Computed properties of CoAlCu (P21/m)

CoAlCu was derived from CoAgCu (P21/m; itself made from Cu by substitution) by replacing Ag by Al.

Method
VASP relaxed the cell in PBE, with PBE PAW potentials (Al, Co, Cu), a 500 eV cutoff, Gaussian smearing of 0.1 eV. A copy was also relaxed with the machine-learned potential MACE-MPA-0.

Computing times, on virtual CPUs of a shared server
Method | k-points | One run
PBE (VASP) | 7×13×5 | 5.4 min on 2 CPUs
MACE-MPA-0 | n/a | under 1 s on 1 CPU
One run is the wall time to compute the 6-atom cell from scratch, at fixed geometry with those k-points, plus any analysis of its bands, orbitals and charges, which differs between methods.

The density of states is a broadened average over interpolated bands, and can be 20% or more from the value at the Fermi level itself. Bulk CoAlCu was computed with parallel spins. At its relaxed geometry under PBE, one antiparallel start ends about 65 meV per magnetic atom higher, and no other order was tried.

Properties
Property | Method and value
Formation energy (eV/atom) | PBE gives −0.034, MACE-MPA-0 gives −0.060
Spin moment per atom (μB) | PBE gives 0.38
Volume per atom (Å³) | PBE gives 12.47, MACE-MPA-0 gives 12.26
Bulk modulus (GPa) | MACE-MPA-0 gives 132
Density of states at E_F (states/eV per atom) | PBE gives 0.76

It has no band gap in PBE, and the states at the Fermi level are mainly Co d.

Stability
At 0 K, MACE-MPA-0 finds no imaginary vibration in a supercell of 48 atoms.

Structure
{"space_group": "P21/m (No. 11)", "abc_angstrom": [4.657, 2.662, 6.037], "angles": [90, 90.89, 90], "sites": [["Co", "2e", 0.4269, 0.25, 0.3352], ["Cu", "2e", 0.0836, 0.25, 0.6658], ["Al", "2e", 0.2569, 0.75, 0.0073]]}